Relaxed structures: KLaIrO4

Biaxial strain was applied to KLaIrO4 in the (110) plane. Positive strain is tensile. Indices refer to the conventional cell of the ordered crystal (I4mm). The atoms and the rest of the lattice relaxed, so that the only stress is the imposed one.

KLaIrO4 (I4mm), -0.75% biaxial strain in the (110) plane, relaxed in PBEsol (VASP):
{"group": "Fmm2", "cell": {"a": 5.481, "b": 5.563, "c": 12.419}, "sites": [["Ir", "4a", 0, 0, 0.0093], ["K", "4a", 0, 0, 0.6467], ["La", "4a", 0, 0, 0.352], ["O", "4a", 0, 0, 0.1736], ["O", "4a", 0, 0, 0.8445], ["O", "8b", 0.25, 0.25, 0.487]]}

KLaIrO4 (I4mm), +0.75% biaxial strain in the (110) plane, relaxed in PBEsol (VASP):
{"group": "Fmm2", "cell": {"a": 5.483, "b": 5.564, "c": 12.607}, "sites": [["Ir", "4a", 0, 0, 0.9906], ["K", "4a", 0, 0, 0.3528], ["La", "4a", 0, 0, 0.6486], ["O", "4a", 0, 0, 0.1541], ["O", "4a", 0, 0, 0.8269], ["O", "8b", 0.25, 0.25, 0.0135]]}

KLaIrO4 (I4mm), +1.5% biaxial strain in the (110) plane, relaxed in PBEsol (VASP):
{"group": "Fmm2", "cell": {"a": 5.445, "b": 5.606, "c": 12.701}, "sites": [["Ir", "4a", 0, 0, 0.9906], ["K", "4a", 0, 0, 0.3525], ["La", "4a", 0, 0, 0.6488], ["O", "4a", 0, 0, 0.1535], ["O", "4a", 0, 0, 0.8271], ["O", "8b", 0.25, 0.25, 0.0138]]}

KLaIrO4 (I4mm), +1.5% biaxial strain in the (110) plane, other dimensions held, relaxed in PBEsol (VASP):
{"group": "Fmm2", "cell": {"a": 5.523, "b": 5.606, "c": 12.701}, "sites": [["Ir", "4a", 0, 0, 0.9907], ["K", "4a", 0, 0, 0.3526], ["La", "4a", 0, 0, 0.6484], ["O", "4a", 0, 0, 0.1533], ["O", "4a", 0, 0, 0.8271], ["O", "8b", 0.25, 0.25, 0.0139]]}
